Relaxed structures: YInO3

In YInO3, a fraction x of the In atoms was replaced by Ga. Every composition used one cell of 10 atoms with 2 of these sites, and the atoms and the lattice relaxed.

YInO3 (R32), relaxed in LDA (GPAW):
{"group": "R32", "cell": {"a": 5.546, "c": 14.801}, "sites": [["In", "6c", 0, 0, 0.3941], ["O", "9d", 0, 0.3029, 0], ["O", "9e", 0, 0.712, 0.5], ["Y", "6c", 0, 0, 0.1082]]}

Y2InGaO6 (R3), relaxed in PBEsol (VASP):
{"group": "R3", "cell": {"a": 5.494, "c": 14.599}, "sites": [["Ga", "3a", 0, 0, 0.6011], ["In", "3a", 0, 0, 0.3901], ["O", "9b", 0.0331, 0.3369, 0.6657], ["O", "9b", 0.0604, 0.6793, 0.1716], ["Y", "3a", 0, 0, 0.1073], ["Y", "3a", 0, 0, 0.8895]]}

Y2InGaO6 (R3), relaxed in LDA (GPAW):
{"group": "R3", "cell": {"a": 5.443, "c": 14.456}, "sites": [["Ga", "3a", 0, 0, 0.6008], ["In", "3a", 0, 0, 0.3902], ["O", "9b", 0.0326, 0.3392, 0.666], ["O", "9b", 0.0597, 0.6783, 0.1712], ["Y", "3a", 0, 0, 0.1075], ["Y", "3a", 0, 0, 0.8898]]}
